Relaxed structures: Sr2TiRuO6

Biaxial strain was applied to Sr2TiRuO6 in the (001) plane. Positive strain is tensile. The atoms and the rest of the lattice relaxed, so that the only stress is the imposed one.

Sr2TiRuO6 (P4/mmm), -3% biaxial strain in the (001) plane, relaxed in PBE (VASP):
{"group": "P4/mmm", "cell": {"a": 5.446, "c": 3.979}, "sites": [["O", "1b", 0, 0, 0.5], ["O", "1d", 0.5, 0.5, 0.5], ["O", "4j", 0.2523, 0.2523, 0], ["Ru", "1a", 0, 0, 0], ["Sr", "2e", 0, 0.5, 0.5], ["Ti", "1c", 0.5, 0.5, 0]]}

Sr2TiRuO6 (P4/mmm), -1.5% biaxial strain in the (001) plane, relaxed in PBE (VASP):
{"group": "P4/mmm", "cell": {"a": 5.53, "c": 3.931}, "sites": [["O", "1b", 0, 0, 0.5], ["O", "1d", 0.5, 0.5, 0.5], ["O", "4j", 0.2524, 0.2524, 0], ["Ru", "1a", 0, 0, 0], ["Sr", "2e", 0, 0.5, 0.5], ["Ti", "1c", 0.5, 0.5, 0]]}

Sr2TiRuO6 (P4/mmm), +3% biaxial strain in the (001) plane, relaxed in PBE (VASP):
{"group": "P4/mmm", "cell": {"a": 5.783, "c": 3.829}, "sites": [["O", "1b", 0, 0, 0.5], ["O", "1d", 0.5, 0.5, 0.5], ["O", "4j", 0.2523, 0.2523, 0], ["Ru", "1a", 0, 0, 0], ["Sr", "2e", 0, 0.5, 0.5], ["Ti", "1c", 0.5, 0.5, 0]]}

Sr2TiRuO6 (P4/mmm), +3% biaxial strain in the (001) plane, other dimensions held, relaxed in PBE (VASP):
{"group": "P4/mmm", "cell": {"a": 5.783, "c": 3.888}, "sites": [["O", "1b", 0, 0, 0.5], ["O", "1d", 0.5, 0.5, 0.5], ["O", "4j", 0.2523, 0.2523, 0], ["Ru", "1a", 0, 0, 0], ["Sr", "2e", 0, 0.5, 0.5], ["Ti", "1c", 0.5, 0.5, 0]]}
